Relaxed structures: HfB2

In HfB2, one Hf atom in 8 was replaced by Cu, Pd or Ir. All runs used one cell of 24 atoms, in which the atoms and the lattice relaxed.

Cu substituting for Hf in HfB2 (P6/mmm), 1 in 8, relaxed in r2SCAN (VASP):
{"group": "Amm2", "cell": {"a": 6.965, "b": 6.236, "c": 10.815}, "sites": [["B", "4c", 0.2499, 0, 0.1681], ["B", "4c", 0.2509, 0, 0.8344], ["B", "4c", 0.2518, 0, 0.335], ["B", "4c", 0.2519, 0, 0.6682], ["B", "8f", 0.2501, 0.2497, 0.0851], ["B", "8f", 0.2504, 0.2497, 0.4183], ["Cu", "2a", 0, 0, 0.974], ["Hf", "2a", 0, 0, 0.5013], ["Hf", "2b", 0.5, 0, 0.0018], ["Hf", "2b", 0.5, 0, 0.5021], ["Hf", "4d", 0, 0.2483, 0.2496], ["Hf", "4e", 0.5, 0.2498, 0.252]]}

Cu substituting for Hf in HfB2 (P6/mmm), 1 in 8, relaxed in PBEsol (VASP):
{"group": "Amm2", "cell": {"a": 6.904, "b": 6.219, "c": 10.777}, "sites": [["B", "4c", 0.2501, 0, 0.1677], ["B", "4c", 0.2504, 0, 0.8341], ["B", "4c", 0.2512, 0, 0.3344], ["B", "4c", 0.2512, 0, 0.6677], ["B", "8f", 0.2501, 0.2499, 0.0844], ["B", "8f", 0.2502, 0.2498, 0.4177], ["Cu", "2a", 0, 0, 0.9853], ["Hf", "2a", 0, 0, 0.5009], ["Hf", "2b", 0.5, 0, 0.0011], ["Hf", "2b", 0.5, 0, 0.5013], ["Hf", "4d", 0, 0.249, 0.2499], ["Hf", "4e", 0.5, 0.2499, 0.2513]]}

Pd substituting for Hf in HfB2 (P6/mmm), 1 in 8, relaxed in r2SCAN (VASP):
{"group": "P6/mmm", "cell": {"a": 6.258, "c": 6.965}, "sites": [["B", "4h", "1/3", "2/3", 0.2515], ["B", "12o", 0.168, 0.3361, 0.2534], ["Hf", "1b", 0, 0, 0.5], ["Hf", "3f", 0, 0.5, 0], ["Hf", "3g", 0, 0.5, 0.5], ["Pd", "1a", 0, 0, 0]]}

Pd substituting for Hf in HfB2 (P6/mmm), 1 in 8, relaxed in PBEsol (VASP):
{"group": "P6/mmm", "cell": {"a": 6.242, "c": 6.899}, "sites": [["B", "4h", "1/3", "2/3", 0.2509], ["B", "12o", 0.1679, 0.3359, 0.253], ["Hf", "1b", 0, 0, 0.5], ["Hf", "3f", 0, 0.5, 0], ["Hf", "3g", 0, 0.5, 0.5], ["Pd", "1a", 0, 0, 0]]}

Ir substituting for Hf in HfB2 (P6/mmm), 1 in 8, relaxed in r2SCAN (VASP):
{"group": "Amm2", "cell": {"a": 6.926, "b": 10.829, "c": 6.272}, "sites": [["B", "8f", 0.2497, 0.1669, 0.505], ["B", "8f", 0.2512, 0.0833, 0.255], ["B", "8f", 0.2523, 0.0841, 0.7523], ["B", "8f", 0.2524, 0.1672, 0.0047], ["Hf", "2a", 0, 0, 0.494], ["Hf", "2b", 0.5, 0, 0.0029], ["Hf", "2b", 0.5, 0, 0.5053], ["Hf", "4d", 0, 0.2477, 0.2513], ["Hf", "4e", 0.5, 0.2497, 0.2567], ["Ir", "2a", 0, 0, 0.9475]]}

Ir substituting for Hf in HfB2 (P6/mmm), 1 in 8, relaxed in PBEsol (VASP):
{"group": "Amm2", "cell": {"a": 6.862, "b": 10.798, "c": 6.241}, "sites": [["B", "8f", 0.2483, 0.0839, 0.2498], ["B", "8f", 0.2484, 0.1673, 0.9982], ["B", "8f", 0.2488, 0.0835, 0.7476], ["B", "8f", 0.2511, 0.1668, 0.4979], ["Hf", "2a", 0, 0, 0.4977], ["Hf", "2a", 0, 0, 0.9992], ["Hf", "2b", 0.5, 0, 0.5038], ["Hf", "4d", 0, 0.2498, 0.7471], ["Hf", "4e", 0.5, 0.2487, 0.7499], ["Ir", "2b", 0.5, 0, 0.0314]]}
